Crystal record: YHf2Nb (Pmm2)

YHf2Nb was modelled from YHf2V (Pmm2; itself made from HfZr by substitution) by replacing V by Nb.

How was it computed?
Structure relaxed by PBE in the program VASP. Relaxed separately: the machine-learned potential PET-OMat-S.

Computing times, on virtual CPUs of a shared server
Method | k-points | One run
PBE (VASP) | 11×8×7 | 2.1 min on 2 CPUs
PET-OMat-S | n/a | under 1 s on 1 CPU
One run is the wall time to compute the 4-atom cell from scratch, at fixed geometry with those k-points, plus any analysis of its bands, orbitals and charges, which differs between methods.

A machine-learned potential finds that this structure, once disturbed, distorts and gains at least 38 meV per atom. The density of states is a broadened average over interpolated bands, and can be 20% or more from the value at the Fermi level itself. The Fermi velocity is from interpolated bands, which at times puts it 10 to 20% too low.

Where are the atoms?
The crystal is orthorhombic (Pmm2). Its primitive cell in fractional coordinates:
a, b, c = 3.18, 5.079, 5.731 Å; α, β, γ = 90°, 90°, 90°
Nb 0 0 0.9858
Y 0.5 0 0.4894
Hf 0.5 0.5 0.1585
Hf 0 0.5 0.6996

What does the calculation predict?
Property | Method and value
Formation energy (eV/atom) | PBE gives 0.211, PET-OMat-S gives 0.218
Volume per atom (Å³) | PBE gives 23.14, PET-OMat-S gives 23.06
Density of states at E_F (states/eV per atom) | PBE gives 1.02
Mean Fermi velocity (10⁵ m/s) | PBE gives 2.6

It has no band gap in PBE, and the states at the Fermi level are mainly Hf d and Nb d.

What is known of its stability?
At 0 K, PET-OMat-S finds it unstable, with imaginary vibration at the zone centre (down to 38i cm⁻¹). In PBE it is unstable against its elements.